HfTi3Sn2C6 (P3m1)

This crystal was built from HfTi3Si2C6 (P3m1; itself made from SiC by substitution) by replacing Si by Sn.

Structure relaxed by r2SCAN in our DFT code. Also run on that structure: the hybrid HSE06 (our DFT code).

Computing times, on virtual CPUs of a shared AMD EPYC server
Method | k-points | One run
r2SCAN (our DFT code) | 9×9×2 | 68 s on 1 CPU
OFR2 (VASP) | 9×9×2 | not given
GLLB-SC (GPAW) | 9×9×2 | not given
B1WC (VASP) | 5×5×1 | not given
HSE06 (our DFT code) | 5×5×1 | 90 s on 1 CPU
One run is the wall time to compute the 12-atom cell from scratch, at fixed geometry with those k-points, plus any analysis of its bands, orbitals and charges, which differs between methods. Semilocal runs correct the energies, forces and stresses of HSE06 (our DFT code) for a coarse k-mesh, and a single run's time leaves them out.

For the thermal conductivity, force constants were fitted to randomly displaced supercells, with k-meshes of their own, for the phonons' Boltzmann equation with three-phonon, four-phonon and isotope scattering. The crystal is perfect, ordered and at its 0 K volume, and conduction and scattering by electrons are left out. With r2SCAN or PBEsol, half of about 90 measured crystals came within a fifth and nine in ten within a factor of 2, not counting the softest and most anharmonic, for which no value is given. A random alloy can conduct several times less than an ordered one, and tens of times less if its masses differ widely. A learned potential lacks long-range dipole forces, and is typically 10 to 25% from DFT. The HSE06 k-mesh is coarse, which can put its gap about 0.05 eV off.

data_HfTi3Sn2C6
_symmetry_space_group_name_H-M 'P3m1'
_symmetry_Int_Tables_number 156
_cell_length_a 3.476
_cell_length_b 3.476
_cell_length_c 16.704
_cell_angle_alpha 90
_cell_angle_beta 90
_cell_angle_gamma 120
loop_
_atom_site_label
_atom_site_fract_x
_atom_site_fract_y
_atom_site_fract_z
C1 0.3333 0.6667 0.8675
C2 0.3333 0.6667 0.3801
C3 0.6667 0.3333 0.7132
C4 0 0 0.2006
C5 0 0 0.5371
C6 0.6667 0.3333 0.0445
Sn1 0 0 0.3336
Sn2 0.3333 0.6667 0.9991
Ti1 0.6667 0.3333 0.8342
Ti2 0.6667 0.3333 0.1662
Ti3 0.3333 0.6667 0.5018
Hf1 0 0 0.6682

At 0 K, r2SCAN finds no imaginary vibration at the zone centre.

Band gap (eV): r2SCAN gives 1.15, HSE06 gives 1.51
Volume per atom (Å³): r2SCAN gives 14.57
Mean lattice thermal conductivity at 300 K (W/(m K)): r2SCAN gives 49.4

In r2SCAN the gap is indirect; the conduction edge is mainly Ti d and Hf d.